Relaxed structures: GaAl7Sb8

One point defect at a time was put into GaAl7Sb8: Al vacancy (site 2 of 7); Ga interstitial; H interstitial. The perfect cell has 48 atoms. Its lattice was held, and the atoms relaxed.

GaAl7Sb8 (P1), relaxed in r2SCAN:
48
Lattice="7.232 6.5516 -0.002 -7.2332 6.5529 -0.0001 -2.632 -0.0022 14.8866" pbc="T T T"
Al -0.003 4.368 -0.002
Al 7.23 6.551 -0.003
Al -0.003 8.736 -0.002
Sb 0.654 2.184 1.394
Sb 0.654 6.552 1.394
Sb 0.654 10.92 1.393
Al -3.946 4.368 1.861
Al 3.286 6.552 1.86
Al -3.947 8.736 1.86
Sb 3.942 4.367 3.259
Sb -3.291 6.552 3.26
Sb 3.941 8.736 3.258
Al -0.658 2.183 3.723
Al -0.659 6.552 3.722
Al -0.659 10.92 3.721
Sb -0.002 4.368 5.117
Sb -7.235 6.552 5.118
Sb -0.003 8.736 5.117
Al 2.628 4.367 5.592
Al -4.605 6.552 5.593
Al 2.628 8.735 5.592
Sb -3.945 4.367 6.989
Sb 3.287 6.551 6.988
Sb -3.946 8.736 6.988
Al -1.309 4.367 7.449
Al -8.542 6.552 7.45
Al -1.309 8.735 7.448
Sb -0.646 2.183 8.84
Sb -0.647 6.551 8.839
Sb -0.647 10.919 8.838
Ga -5.259 4.367 9.303
Ga 1.973 6.55 9.302
Ga -5.259 8.735 9.303
Sb 2.626 4.366 10.686
Sb -4.607 6.551 10.687
Sb 2.626 8.735 10.685
Al -1.973 2.182 11.159
Al -1.973 6.55 11.158
Al -1.974 10.919 11.157
Sb -1.323 4.366 12.557
Sb -8.556 6.551 12.557
Sb -1.324 8.735 12.556
Al 1.31 4.366 13.016
Al -5.923 6.55 13.017
Al 1.31 8.734 13.015
Sb -5.266 4.366 14.416
Sb 1.967 6.55 14.414
Sb -5.266 8.735 14.415

GaAl7Sb8 (P1), relaxed in PBEsol:
48
Lattice="7.2114 6.5319 -0.0038 -7.2117 6.5322 0.0032 -2.6296 -0.0006 14.828" pbc="T T T"
Al -0.003 4.355 -0.001
Al 7.209 6.532 -0.005
Al -0.003 8.709 -0.001
Sb 0.652 2.177 1.389
Sb 0.652 6.532 1.389
Sb 0.652 10.887 1.388
Al -3.935 4.355 1.855
Al 3.276 6.532 1.852
Al -3.935 8.709 1.855
Sb 3.93 4.355 3.246
Sb -3.282 6.532 3.249
Sb 3.93 8.709 3.245
Al -0.657 2.177 3.708
Al -0.658 6.532 3.708
Al -0.658 10.887 3.708
Sb -0.004 4.355 5.098
Sb -7.215 6.532 5.101
Sb -0.004 8.709 5.098
Al 2.619 4.354 5.57
Al -4.593 6.532 5.573
Al 2.619 8.709 5.57
Sb -3.937 4.355 6.966
Sb 3.274 6.532 6.962
Sb -3.937 8.709 6.965
Al -1.308 4.354 7.421
Al -8.52 6.532 7.424
Al -1.308 8.709 7.421
Sb -0.645 2.177 8.805
Sb -0.645 6.532 8.805
Sb -0.645 10.886 8.805
Ga -5.247 4.354 9.27
Ga 1.965 6.532 9.266
Ga -5.247 8.709 9.269
Sb 2.614 4.354 10.641
Sb -4.597 6.532 10.644
Sb 2.614 8.709 10.64
Al -1.972 2.177 11.114
Al -1.972 6.532 11.114
Al -1.972 10.886 11.114
Sb -1.324 4.354 12.507
Sb -8.535 6.532 12.51
Sb -1.324 8.709 12.507
Al 1.302 4.354 12.963
Al -5.909 6.532 12.966
Al 1.302 8.709 12.963
Sb -5.255 4.354 14.36
Sb 1.957 6.531 14.356
Sb -5.255 8.709 14.36

A neutral Al vacancy (site 2 of 7) in GaAl7Sb8 (P1), 48-atom cell, relaxed in r2SCAN:
47
Lattice="7.232 6.5516 -0.002 -7.2332 6.5529 -0.0001 -2.632 -0.0022 14.8866" pbc="T T T"
Al 0.001 0 0.004
Al 0.017 4.427 0.082
Al 0.017 8.679 0.08
Sb 0.676 2.175 1.399
Sb 0.675 10.931 1.397
Sb 0.565 6.553 1.631
Al -3.91 4.439 1.921
Al 3.223 6.552 1.864
Al -3.911 8.666 1.92
Sb 3.937 4.366 3.246
Sb 3.937 8.737 3.245
Sb -3.036 6.553 3.32
Al -0.661 2.218 3.713
Al -0.663 10.885 3.711
Sb -0.043 4.482 5.003
Sb -0.043 8.621 5.001
Sb -7.233 6.552 5.11
Al -4.574 6.551 5.503
Al 2.578 4.375 5.557
Al 2.578 8.726 5.556
Sb -3.967 4.376 6.962
Sb 3.274 6.551 6.968
Sb -3.967 8.727 6.962
Al -1.315 -0.001 7.441
Al -1.307 4.381 7.368
Al -1.308 8.719 7.367
Sb -0.654 2.198 8.821
Sb -0.66 6.551 8.818
Sb -0.655 10.903 8.819
Ga -5.265 4.367 9.286
Ga 1.965 6.55 9.29
Ga -5.265 8.734 9.285
Sb 2.62 4.364 10.686
Sb -4.612 6.551 10.681
Sb 2.619 8.736 10.685
Al -1.976 2.2 11.165
Al -1.97 6.55 11.161
Al -1.977 10.901 11.163
Sb -8.552 6.551 12.546
Sb -1.327 4.38 12.592
Sb -1.328 8.721 12.591
Al 1.313 4.357 13.034
Al -5.91 6.551 13.035
Al 1.313 8.743 13.033
Sb -5.251 4.371 14.446
Sb 1.955 6.55 14.427
Sb -5.251 8.731 14.445

A neutral Al vacancy (site 2 of 7) in GaAl7Sb8 (P1), 48-atom cell, relaxed in PBEsol:
47
Lattice="7.2114 6.5319 -0.0038 -7.2117 6.5322 0.0032 -2.6296 -0.0006 14.828" pbc="T T T"
Al 7.205 6.532 0.005
Al 0.026 4.428 0.111
Al 0.026 8.637 0.11
Sb 0.682 2.167 1.407
Sb 0.682 10.898 1.406
Sb 0.506 6.532 1.735
Al -3.89 4.448 1.936
Al 3.183 6.532 1.865
Al -3.89 8.616 1.936
Sb 3.927 4.351 3.235
Sb 3.927 8.713 3.235
Sb -2.903 6.532 3.327
Al -0.655 2.235 3.717
Al -0.656 10.829 3.716
Sb -0.071 4.579 4.913
Sb -0.071 8.484 4.913
Sb -7.205 6.532 5.085
Al 2.541 4.367 5.525
Al -4.545 6.532 5.452
Al 2.541 8.696 5.525
Sb -3.965 4.362 6.921
Sb 3.262 6.532 6.932
Sb -3.965 8.701 6.921
Al -1.304 4.375 7.302
Al -1.304 8.688 7.301
Al -8.519 6.532 7.411
Sb -0.655 2.206 8.772
Sb -0.667 6.532 8.769
Sb -0.655 10.857 8.772
Ga -5.253 4.355 9.245
Ga 1.953 6.532 9.244
Ga -5.253 8.708 9.245
Sb 2.607 4.352 10.638
Sb -4.605 6.532 10.636
Sb 2.607 8.711 10.638
Al -1.974 2.202 11.119
Al -1.967 6.532 11.115
Al -1.974 10.861 11.119
Sb -8.532 6.532 12.499
Sb -1.33 4.373 12.558
Sb -1.33 8.69 12.558
Al 1.307 4.343 12.984
Al -5.894 6.532 12.992
Al 1.307 8.72 12.984
Sb -5.233 4.359 14.405
Sb 1.934 6.531 14.382
Sb -5.233 8.704 14.405
